Relaxed structures: Ga2BAs3

Biaxial strain was applied to Ga2BAs3 in the (001) plane. Positive strain is tensile. The atoms and the rest of the lattice relaxed, so that the only stress is the imposed one.

Ga2BAs3 (I-4m2), relaxed in PBEsol+D3(BJ) (GPAW):
{"group": "I-4m2", "cell": {"a": 3.741, "c": 16.402}, "sites": [["As", "2c", 0, 0.5, 0.25], ["As", "4f", 0, 0.5, 0.5674], ["B", "2a", 0, 0, 0], ["Ga", "4e", 0, 0, 0.3406]]}

Ga2BAs3 (I-4m2), relaxed in MS-PBEl (VASP):
{"group": "I-4m2", "cell": {"a": 3.787, "c": 16.551}, "sites": [["As", "2c", 0, 0.5, 0.25], ["As", "4f", 0, 0.5, 0.5685], ["B", "2a", 0, 0, 0], ["Ga", "4e", 0, 0, 0.3401]]}

Ga2BAs3 (I-4m2), -1.5% biaxial strain in the (001) plane, relaxed in r2SCAN (VASP):
{"group": "I-4m2", "cell": {"a": 3.717, "c": 16.633}, "sites": [["As", "2c", 0, 0.5, 0.25], ["As", "4f", 0, 0.5, 0.5686], ["B", "2a", 0, 0, 0], ["Ga", "4e", 0, 0, 0.3401]]}

Ga2BAs3 (I-4m2), -1.5% biaxial strain in the (001) plane, relaxed in PBEsol (Quantum ESPRESSO):
{"group": "I-4m2", "cell": {"a": 3.707, "c": 16.63}, "sites": [["As", "2c", 0, 0.5, 0.25], ["As", "4f", 0, 0.5, 0.5679], ["B", "2a", 0, 0, 0], ["Ga", "4e", 0, 0, 0.3403]]}

Ga2BAs3 (I-4m2), -1.5% biaxial strain in the (001) plane, relaxed in PBEsol+D3(BJ) (GPAW):
{"group": "I-4m2", "cell": {"a": 3.685, "c": 16.597}, "sites": [["As", "2c", 0, 0.5, 0.25], ["As", "4f", 0, 0.5, 0.5672], ["B", "2a", 0, 0, 0], ["Ga", "4e", 0, 0, 0.3407]]}

Ga2BAs3 (I-4m2), -1.5% biaxial strain in the (001) plane, relaxed in MS-PBEl (VASP):
{"group": "I-4m2", "cell": {"a": 3.73, "c": 16.693}, "sites": [["As", "2c", 0, 0.5, 0.25], ["As", "4f", 0, 0.5, 0.5684], ["B", "2a", 0, 0, 0], ["Ga", "4e", 0, 0, 0.3401]]}

Ga2BAs3 (I-4m2), +1.5% biaxial strain in the (001) plane, relaxed in r2SCAN (VASP):
{"group": "I-4m2", "cell": {"a": 3.831, "c": 16.285}, "sites": [["As", "2c", 0, 0.5, 0.25], ["As", "4f", 0, 0.5, 0.569], ["B", "2a", 0, 0, 0], ["Ga", "4e", 0, 0, 0.3399]]}

Ga2BAs3 (I-4m2), +1.5% biaxial strain in the (001) plane, relaxed in PBEsol (Quantum ESPRESSO):
{"group": "I-4m2", "cell": {"a": 3.82, "c": 16.255}, "sites": [["As", "2c", 0, 0.5, 0.25], ["As", "4f", 0, 0.5, 0.5682], ["B", "2a", 0, 0, 0], ["Ga", "4e", 0, 0, 0.3403]]}

Ga2BAs3 (I-4m2), +1.5% biaxial strain in the (001) plane, relaxed in PBEsol+D3(BJ) (GPAW):
{"group": "I-4m2", "cell": {"a": 3.797, "c": 16.203}, "sites": [["As", "2c", 0, 0.5, 0.25], ["As", "4f", 0, 0.5, 0.5675], ["B", "2a", 0, 0, 0], ["Ga", "4e", 0, 0, 0.3406]]}

Ga2BAs3 (I-4m2), +1.5% biaxial strain in the (001) plane, relaxed in MS-PBEl (VASP):
{"group": "I-4m2", "cell": {"a": 3.844, "c": 16.417}, "sites": [["As", "2c", 0, 0.5, 0.25], ["As", "4f", 0, 0.5, 0.5684], ["B", "2a", 0, 0, 0], ["Ga", "4e", 0, 0, 0.3408]]}

Ga2BAs3 (I-4m2), +3% biaxial strain in the (001) plane, relaxed in r2SCAN (VASP):
{"group": "I-4m2", "cell": {"a": 3.887, "c": 16.107}, "sites": [["As", "2c", 0, 0.5, 0.25], ["As", "4f", 0, 0.5, 0.5692], ["B", "2a", 0, 0, 0], ["Ga", "4e", 0, 0, 0.3399]]}

Ga2BAs3 (I-4m2), +3% biaxial strain in the (001) plane, relaxed in PBEsol (Quantum ESPRESSO):
{"group": "I-4m2", "cell": {"a": 3.877, "c": 16.06}, "sites": [["As", "2c", 0, 0.5, 0.25], ["As", "4f", 0, 0.5, 0.5683], ["B", "2a", 0, 0, 0], ["Ga", "4e", 0, 0, 0.3403]]}

Ga2BAs3 (I-4m2), +3% biaxial strain in the (001) plane, relaxed in PBEsol+D3(BJ) (GPAW):
{"group": "I-4m2", "cell": {"a": 3.853, "c": 15.996}, "sites": [["As", "2c", 0, 0.5, 0.25], ["As", "4f", 0, 0.5, 0.5676], ["B", "2a", 0, 0, 0], ["Ga", "4e", 0, 0, 0.3406]]}

Ga2BAs3 (I-4m2), +3% biaxial strain in the (001) plane, relaxed in MS-PBEl (VASP):
{"group": "I-4m2", "cell": {"a": 3.901, "c": 16.253}, "sites": [["As", "2c", 0, 0.5, 0.25], ["As", "4f", 0, 0.5, 0.5686], ["B", "2a", 0, 0, 0], ["Ga", "4e", 0, 0, 0.3406]]}

Ga2BAs3 (I-4m2), +3% biaxial strain in the (001) plane, other dimensions held, relaxed in r2SCAN (VASP):
{"group": "I-4m2", "cell": {"a": 3.887, "c": 16.461}, "sites": [["As", "2c", 0, 0.5, 0.25], ["As", "4f", 0, 0.5, 0.5693], ["B", "2a", 0, 0, 0], ["Ga", "4e", 0, 0, 0.3399]]}

Ga2BAs3 (I-4m2), +3% biaxial strain in the (001) plane, other dimensions held, relaxed in PBEsol (Quantum ESPRESSO):
{"group": "I-4m2", "cell": {"a": 3.877, "c": 16.444}, "sites": [["As", "2c", 0, 0.5, 0.25], ["As", "4f", 0, 0.5, 0.5685], ["B", "2a", 0, 0, 0], ["Ga", "4e", 0, 0, 0.3402]]}

Ga2BAs3 (I-4m2), +3% biaxial strain in the (001) plane, other dimensions held, relaxed in PBEsol+D3(BJ) (GPAW):
{"group": "I-4m2", "cell": {"a": 3.853, "c": 16.402}, "sites": [["As", "2c", 0, 0.5, 0.25], ["As", "4f", 0, 0.5, 0.5679], ["B", "2a", 0, 0, 0], ["Ga", "4e", 0, 0, 0.3404]]}

Ga2BAs3 (I-4m2), +3% biaxial strain in the (001) plane, other dimensions held, relaxed in MS-PBEl (VASP):
{"group": "I-4m2", "cell": {"a": 3.901, "c": 16.551}, "sites": [["As", "2c", 0, 0.5, 0.25], ["As", "4f", 0, 0.5, 0.5689], ["B", "2a", 0, 0, 0], ["Ga", "4e", 0, 0, 0.3399]]}
